Relaxed structures: BiSbSTe2

In a sheet of BiSbSTe2, every Bi atom was replaced by Sc or As. Each began in the structure of BiSbSTe2, and the atoms and the in-plane lattice relaxed within its symmetry.

A sheet of ScSbSTe2, relaxed in PBEsol (VASP):
10
Lattice="0 3.9689 0 -7.0384 0 0 0 0 19.6091" pbc="T T F"
Te -6.136 1.984 6.42
Te -2.197 0 6.577
Sb -4.692 0 7.922
Sc -1.274 1.984 8.443
S 0 0 9.805
S -3.519 1.984 9.805
Sc -5.764 1.984 11.166
Sb -2.347 0 11.687
Te -4.842 0 13.032
Te -0.902 1.984 13.189

A sheet of AsSbSTe2, unstable to distortion according to a learned potential, relaxed in PBEsol (VASP):
10
Lattice="0 3.9947 0 -6.9655 0 0 0 0 19.4155" pbc="T T F"
Te -5.938 1.997 6.378
Te -2.208 0 6.469
Sb -4.67 0 8.142
As -1.126 1.997 8.075
S 0 0 9.708
S -3.483 1.997 9.708
Sb -2.296 0 11.273
As -5.839 1.997 11.34
Te -4.757 0 12.947
Te -1.028 1.997 13.037
